Relaxed structures: FePd

In FePd, every Pd atom was replaced by Ni or Pt. Each began in the structure of FePd, and the atoms and the lattice relaxed within its symmetry.

FePd (P4/mmm), spin-polarized, relaxed in PBE (VASP):
{"group": "P4/mmm", "cell": {"a": 2.709, "c": 3.77}, "sites": [["Fe", "1a", 0, 0, 0], ["Pd", "1d", 0.5, 0.5, 0.5]]}

FeNi (P4/mmm), spin-polarized, relaxed in PBE (VASP):
{"group": "P4/mmm", "cell": {"a": 2.51, "c": 3.583}, "sites": [["Fe", "1a", 0, 0, 0], ["Ni", "1d", 0.5, 0.5, 0.5]]}

FePt (P4/mmm), spin-polarized, relaxed in PBE (VASP):
{"group": "P4/mmm", "cell": {"a": 2.726, "c": 3.767}, "sites": [["Fe", "1a", 0, 0, 0], ["Pt", "1d", 0.5, 0.5, 0.5]]}

FeNi (P4/mmm), held on the lattice of FePd, spin-polarized, relaxed in PBE (VASP):
{"group": "P4/mmm", "cell": {"a": 2.709, "c": 3.77}, "sites": [["Fe", "1a", 0, 0, 0], ["Ni", "1d", 0.5, 0.5, 0.5]]}
